Relaxed structures: NbCoAl5

One point defect at a time was put into NbCoAl5: Al vacancy (12-fold site); Co vacancy; Nb-on-Co antisite. The perfect cell has 28 atoms. Its lattice was held, and the atoms relaxed.

NbCoAl5 (P4/mmm), relaxed in rVV10 (our DFT code):
{"group": "P4/mmm", "cell": {"a": 4.072, "c": 6.568}, "sites": [["Al", "1c", 0.5, 0.5, 0], ["Al", "4i", 0, 0.5, 0.3004], ["Co", "1b", 0, 0, 0.5], ["Nb", "1a", 0, 0, 0]]}

A neutral Al vacancy (12-fold site) in NbCoAl5 (P4/mmm), 28-atom cell, relaxed in r2SCAN (our DFT code):
{"group": "I4/mmm", "cell": {"a": 8.071, "c": 13.054}, "sites": [["Al", "2b", 0, 0, 0.5], ["Al", "4c", 0, 0.5, 0], ["Al", "16n", 0, 0.2458, 0.1468], ["Al", "16n", 0, 0.2538, 0.3465], ["Co", "8f", 0.25, 0.25, 0.25], ["Nb", "8h", 0.2444, 0.2444, 0.5]]}

A neutral Al vacancy (12-fold site) in NbCoAl5 (P4/mmm), 28-atom cell, relaxed in PBEsol (VASP):
{"group": "I4/mmm", "cell": {"a": 8.057, "c": 13.03}, "sites": [["Al", "2a", 0, 0, 0], ["Al", "4c", 0, 0.5, 0], ["Al", "16n", 0, 0.244, 0.3546], ["Al", "16n", 0, 0.2545, 0.1536], ["Co", "8f", 0.25, 0.25, 0.25], ["Nb", "8h", 0.2429, 0.2429, 0]]}

A neutral Al vacancy (12-fold site) in NbCoAl5 (P4/mmm), 28-atom cell, relaxed in rVV10 (our DFT code):
{"group": "I4/mmm", "cell": {"a": 8.144, "c": 13.135}, "sites": [["Al", "2a", 0, 0, 0], ["Al", "4c", 0, 0.5, 0], ["Al", "16n", 0, 0.2447, 0.3545], ["Al", "16n", 0, 0.2545, 0.1531], ["Co", "8f", 0.25, 0.25, 0.25], ["Nb", "8h", 0.2435, 0.2435, 0]]}

A neutral Al vacancy (12-fold site) in NbCoAl5 (P4/mmm), 28-atom cell, relaxed in r2SCAN+rVV10 (our DFT code):
{"group": "I4/mmm", "cell": {"a": 8.058, "c": 13.039}, "sites": [["Al", "2a", 0, 0, 0], ["Al", "4c", 0, 0.5, 0], ["Al", "16n", 0, 0.2456, 0.3532], ["Al", "16n", 0, 0.2537, 0.1534], ["Co", "8f", 0.25, 0.25, 0.25], ["Nb", "8h", 0.2446, 0.2446, 0]]}

A neutral Co vacancy in NbCoAl5 (P4/mmm), 28-atom cell, relaxed in r2SCAN (our DFT code):
{"group": "I4/mmm", "cell": {"a": 8.071, "c": 13.054}, "sites": [["Al", "8f", 0.25, 0.25, 0.25], ["Al", "16n", 0, 0.2457, 0.0997], ["Al", "16n", 0, 0.2512, 0.401], ["Co", "2b", 0, 0, 0.5], ["Co", "4c", 0, 0.5, 0], ["Nb", "4d", 0, 0.5, 0.25], ["Nb", "4e", 0, 0, 0.2529]]}

A neutral Co vacancy in NbCoAl5 (P4/mmm), 28-atom cell, relaxed in PBEsol (VASP):
{"group": "I4/mmm", "cell": {"a": 8.057, "c": 13.03}, "sites": [["Al", "8f", 0.25, 0.25, 0.25], ["Al", "16n", 0, 0.2452, 0.0999], ["Al", "16n", 0, 0.2513, 0.4005], ["Co", "2b", 0, 0, 0.5], ["Co", "4c", 0, 0.5, 0], ["Nb", "4d", 0, 0.5, 0.25], ["Nb", "4e", 0, 0, 0.2531]]}

A neutral Co vacancy in NbCoAl5 (P4/mmm), 28-atom cell, relaxed in rVV10 (our DFT code):
{"group": "I4/mmm", "cell": {"a": 8.144, "c": 13.135}, "sites": [["Al", "8f", 0.25, 0.25, 0.25], ["Al", "16n", 0, 0.2446, 0.0997], ["Al", "16n", 0, 0.2514, 0.4001], ["Co", "2b", 0, 0, 0.5], ["Co", "4c", 0, 0.5, 0], ["Nb", "4d", 0, 0.5, 0.25], ["Nb", "4e", 0, 0, 0.2528]]}

A neutral Co vacancy in NbCoAl5 (P4/mmm), 28-atom cell, relaxed in r2SCAN+rVV10 (our DFT code):
{"group": "I4/mmm", "cell": {"a": 8.058, "c": 13.039}, "sites": [["Al", "8f", 0.25, 0.25, 0.25], ["Al", "16n", 0, 0.2456, 0.0996], ["Al", "16n", 0, 0.2512, 0.401], ["Co", "2b", 0, 0, 0.5], ["Co", "4c", 0, 0.5, 0], ["Nb", "4d", 0, 0.5, 0.25], ["Nb", "4e", 0, 0, 0.253]]}

A neutral Nb-on-Co antisite in NbCoAl5 (P4/mmm), 28-atom cell, relaxed in r2SCAN (our DFT code):
{"group": "I4/mmm", "cell": {"a": 8.071, "c": 13.054}, "sites": [["Al", "8f", 0.25, 0.25, 0.25], ["Al", "16n", 0, 0.2486, 0.4013], ["Al", "16n", 0, 0.2599, 0.1044], ["Co", "2b", 0, 0, 0.5], ["Co", "4c", 0, 0.5, 0], ["Nb", "2a", 0, 0, 0], ["Nb", "4d", 0, 0.5, 0.25], ["Nb", "4e", 0, 0, 0.254]]}

A neutral Nb-on-Co antisite in NbCoAl5 (P4/mmm), 28-atom cell, relaxed in PBEsol (VASP):
{"group": "I4/mmm", "cell": {"a": 8.057, "c": 13.03}, "sites": [["Al", "8f", 0.25, 0.25, 0.25], ["Al", "16n", 0, 0.2485, 0.4008], ["Al", "16n", 0, 0.2597, 0.1046], ["Co", "2b", 0, 0, 0.5], ["Co", "4c", 0, 0.5, 0], ["Nb", "2a", 0, 0, 0], ["Nb", "4d", 0, 0.5, 0.25], ["Nb", "4e", 0, 0, 0.2535]]}

A neutral Nb-on-Co antisite in NbCoAl5 (P4/mmm), 28-atom cell, relaxed in rVV10 (our DFT code):
{"group": "I4/mmm", "cell": {"a": 8.144, "c": 13.135}, "sites": [["Al", "8f", 0.25, 0.25, 0.25], ["Al", "16n", 0, 0.2487, 0.4006], ["Al", "16n", 0, 0.2597, 0.1051], ["Co", "2b", 0, 0, 0.5], ["Co", "4c", 0, 0.5, 0], ["Nb", "2a", 0, 0, 0], ["Nb", "4d", 0, 0.5, 0.25], ["Nb", "4e", 0, 0, 0.2537]]}

A neutral Nb-on-Co antisite in NbCoAl5 (P4/mmm), 28-atom cell, relaxed in r2SCAN+rVV10 (our DFT code):
{"group": "I4/mmm", "cell": {"a": 8.058, "c": 13.039}, "sites": [["Al", "8f", 0.25, 0.25, 0.25], ["Al", "16n", 0, 0.2486, 0.4013], ["Al", "16n", 0, 0.2599, 0.1044], ["Co", "2b", 0, 0, 0.5], ["Co", "4c", 0, 0.5, 0], ["Nb", "2a", 0, 0, 0], ["Nb", "4d", 0, 0.5, 0.25], ["Nb", "4e", 0, 0, 0.2539]]}
